Relaxed structures: TiNiGa

Films of TiNiGa with (10-10) faces were cut to different thicknesses. Each has the bulk's composition, and bare surfaces. The in-plane lattice was held at the bulk's, and all atoms relaxed.

TiNiGa (P-62m), relaxed in PBEsol:
{"group": "P-62m", "cell": {"a": 6.705, "c": 3.105}, "sites": [["Ga", "3f", 0, 0.2727, 0], ["Ni", "1b", 0, 0, 0.5], ["Ni", "2c", "1/3", "2/3", 0], ["Ti", "3g", 0, 0.6063, 0.5]]}

The (10-10) surface of TiNiGa (P-62m), 5.8 Å film, relaxed in PBEsol:
9
Lattice="6.7054 0 0 0 3.1051 0 0 0 17.5728" pbc="T T F"
Ti 4.726 1.553 6.642
Ga 2.445 0 6.965
Ni 6.694 0 6.973
Ga 5.108 0 8.786
Ti 0.759 1.553 8.786
Ni 3.283 1.553 8.786
Ga 2.445 0 10.608
Ni 6.694 0 10.6
Ti 4.726 1.553 10.931

The (10-10) surface of TiNiGa (P-62m), 11.6 Å film, relaxed in PBEsol:
18
Lattice="6.7054 0 0 0 3.1051 0 0 0 23.38" pbc="T T F"
Ti 4.744 1.553 6.649
Ga 2.442 0 6.961
Ni 6.671 0 6.956
Ti 0.752 1.553 8.689
Ni 3.331 1.553 8.749
Ga 5.161 0 8.864
Ga 2.427 0 10.349
Ni 6.703 0 10.734
Ti 4.649 1.553 11.106
Ti 1.296 1.553 12.274
Ni 3.35 0 12.646
Ga 5.78 0 13.031
Ga 1.808 0 14.516
Ni 6.683 1.553 14.631
Ti 4.105 1.553 14.691
Ni 3.318 0 16.424
Ga 5.795 0 16.42
Ti 1.391 1.553 16.731

The (10-10) surface of TiNiGa (P-62m), 17.4 Å film, relaxed in PBEsol:
27
Lattice="6.7054 0 0 0 3.1051 0 0 0 29.1873" pbc="T T F"
Ti 4.752 1.553 6.646
Ga 2.452 0 6.962
Ni 6.679 0 6.957
Ti 0.758 1.553 8.688
Ni 3.334 1.553 8.753
Ga 5.166 0 8.861
Ga 2.428 0 10.352
Ni 0.002 0 10.735
Ti 4.649 1.553 11.086
Ti 1.314 1.553 12.29
Ni 3.34 0 12.659
Ga 5.783 0 13.013
Ga 1.816 0 14.594
Ti 4.053 1.553 14.594
Ni 6.696 1.553 14.594
Ga 5.783 0 16.174
Ni 3.34 0 16.528
Ti 1.314 1.553 16.897
Ti 4.649 1.553 18.101
Ni 0.002 0 18.452
Ga 2.428 0 18.835
Ga 5.166 0 20.327
Ni 3.334 1.553 20.434
Ti 0.758 1.553 20.499
Ga 2.452 0 22.225
Ni 6.679 0 22.23
Ti 4.752 1.553 22.541
